Relaxed structures: Ba5As3

In Ba5As3, a fraction x of the As atoms was replaced by P. Every composition used one cell of 16 atoms with 6 of these sites, and the atoms and the lattice relaxed.

Ba5As2P (Ama2), unstable to distortion according to a learned potential, relaxed in PBEsol (GPAW):
{"group": "Ama2", "cell": {"a": 7.546, "b": 9.343, "c": 16.223}, "sites": [["As", "4b", 0.25, 0.1095, 0.4997], ["As", "4b", 0.25, 0.1957, 0.1951], ["Ba", "4a", 0, 0, 0.3327], ["Ba", "4a", 0, 0, 0.6686], ["Ba", "4b", 0.25, 0.2608, 0.9977], ["Ba", "4b", 0.25, 0.366, 0.6333], ["Ba", "4b", 0.25, 0.3726, 0.3687], ["P", "4b", 0.25, 0.1955, 0.8043]]}

Ba10As3P3 (Amm2), unstable to distortion according to a learned potential, relaxed in PBEsol (GPAW):
{"group": "Amm2", "cell": {"a": 7.538, "b": 16.142, "c": 9.312}, "sites": [["As", "2b", 0.5, 0, 0.39], ["As", "4d", 0, 0.1956, 0.195], ["Ba", "2a", 0, 0, 0.2669], ["Ba", "2b", 0.5, 0, 0.7409], ["Ba", "4d", 0, 0.1291, 0.8663], ["Ba", "4e", 0.5, 0.1338, 0.129], ["Ba", "8f", 0.2513, 0.1666, 0.5014], ["P", "2a", 0, 0, 0.6085], ["P", "4e", 0.5, 0.1953, 0.8037]]}

Ba10AsP5 (Amm2), unstable to distortion according to a learned potential, relaxed in PBEsol (GPAW):
{"group": "Amm2", "cell": {"a": 7.514, "b": 16.027, "c": 9.223}, "sites": [["As", "2b", 0.5, 0, 0.6093], ["Ba", "2a", 0, 0, 0.7363], ["Ba", "2b", 0.5, 0, 0.2591], ["Ba", "4d", 0, 0.1315, 0.1322], ["Ba", "4e", 0.5, 0.1335, 0.8705], ["Ba", "8f", 0.2487, 0.168, 0.4994], ["P", "2a", 0, 0, 0.3909], ["P", "4d", 0, 0.1956, 0.8044], ["P", "4e", 0.5, 0.1957, 0.1964]]}

Ba5P3 (P63/mcm), unstable to distortion according to a learned potential, relaxed in PBEsol (GPAW):
{"group": "P6_3/mcm", "cell": {"a": 9.2, "c": 7.503}, "sites": [["Ba", "4d", "1/3", "2/3", 0], ["Ba", "6g", 0, 0.2634, 0.25], ["P", "6g", 0, 0.3914, 0.75]]}
